Relaxed structures: CaZn2Bi2

In CaZn2Bi2, a fraction x of the Ca atoms was replaced by Sr. Every composition used one cell of 10 atoms with 2 of these sites, and the atoms and the lattice relaxed.

CaZn2Bi2 (C2/m), relaxed in PBEsol:
{"group": "C2/m", "cell": {"a": 7.853, "b": 4.542, "c": 7.482, "beta": 90.07}, "sites": [["Bi", "4i", 0.1668, 0.5, 0.2515], ["Ca", "2a", 0, 0, 0], ["Zn", "4i", 0.1666, 0.5, 0.6288]]}

CaZn2Bi2 (C2/m), relaxed in r2SCAN:
{"group": "C2/m", "cell": {"a": 7.899, "b": 4.565, "c": 7.595, "beta": 90.03}, "sites": [["Bi", "4i", 0.1667, 0.5, 0.2542], ["Ca", "2a", 0, 0, 0], ["Zn", "4i", 0.1667, 0.5, 0.6284]]}

CaZn2Bi2 (C2/m), relaxed in HSE12s:
{"group": "C2/m", "cell": {"a": 7.944, "b": 4.589, "c": 7.641, "beta": 90.0}, "sites": [["Bi", "4i", 0.1666, 0.5, 0.7462], ["Ca", "2a", 0, 0, 0], ["Zn", "4i", 0.1667, 0.5, 0.3719]]}

CaZn2Bi2 (C2/m), relaxed in HSE06:
{"group": "C2/m", "cell": {"a": 7.934, "b": 4.583, "c": 7.621, "beta": 90.01}, "sites": [["Bi", "4i", 0.1666, 0.5, 0.2535], ["Ca", "2a", 0, 0, 0], ["Zn", "4i", 0.1667, 0.5, 0.6283]]}

SrCaZn4Bi4 (C2/m), relaxed in r2SCAN:
{"group": "C2/m", "cell": {"a": 17.385, "b": 4.604, "c": 7.956, "beta": 117.11}, "sites": [["Bi", "4i", 0.13, 0.5, 0.9571], ["Bi", "4i", 0.1314, 0, 0.4687], ["Ca", "2d", 0, 0.5, 0.5], ["Sr", "2a", 0, 0, 0], ["Zn", "4i", 0.1831, 0.5, 0.3471], ["Zn", "4i", 0.1869, 0, 0.8544]]}

SrCaZn4Bi4 (C2/m), relaxed in HSE12s:
{"group": "C2/m", "cell": {"a": 17.487, "b": 4.624, "c": 7.993, "beta": 117.2}, "sites": [["Bi", "4i", 0.1296, 0.5, 0.9578], ["Bi", "4i", 0.1307, 0, 0.4685], ["Ca", "2d", 0, 0.5, 0.5], ["Sr", "2a", 0, 0, 0], ["Zn", "4i", 0.1839, 0.5, 0.3491], ["Zn", "4i", 0.1872, 0, 0.8554]]}

SrCaZn4Bi4 (C2/m), relaxed in HSE06:
{"group": "C2/m", "cell": {"a": 17.454, "b": 4.619, "c": 7.983, "beta": 117.2}, "sites": [["Bi", "4i", 0.1295, 0.5, 0.9574], ["Bi", "4i", 0.1308, 0, 0.4686], ["Ca", "2d", 0, 0.5, 0.5], ["Sr", "2a", 0, 0, 0], ["Zn", "4i", 0.1836, 0.5, 0.3485], ["Zn", "4i", 0.1871, 0, 0.8553]]}

SrZn2Bi2 (C2/m), relaxed in PBEsol:
{"group": "C2/m", "cell": {"a": 7.98, "b": 4.61, "c": 7.73, "beta": 90.03}, "sites": [["Bi", "4i", 0.1668, 0.5, 0.2662], ["Sr", "2a", 0, 0, 0], ["Zn", "4i", 0.1665, 0.5, 0.6331]]}

SrZn2Bi2 (C2/m), relaxed in r2SCAN:
{"group": "C2/m", "cell": {"a": 8.025, "b": 4.637, "c": 7.856, "beta": 90.04}, "sites": [["Bi", "4i", 0.1667, 0.5, 0.2681], ["Sr", "2a", 0, 0, 0], ["Zn", "4i", 0.1666, 0.5, 0.6318]]}

SrZn2Bi2 (C2/m), relaxed in HSE12s:
{"group": "C2/m", "cell": {"a": 8.054, "b": 4.653, "c": 7.893, "beta": 90.02}, "sites": [["Bi", "4i", 0.1667, 0.5, 0.2663], ["Sr", "2a", 0, 0, 0], ["Zn", "4i", 0.1666, 0.5, 0.6298]]}

SrZn2Bi2 (C2/m), relaxed in HSE06:
{"group": "C2/m", "cell": {"a": 8.046, "b": 4.649, "c": 7.882, "beta": 90.02}, "sites": [["Bi", "4i", 0.1666, 0.5, 0.2666], ["Sr", "2a", 0, 0, 0], ["Zn", "4i", 0.1667, 0.5, 0.6304]]}
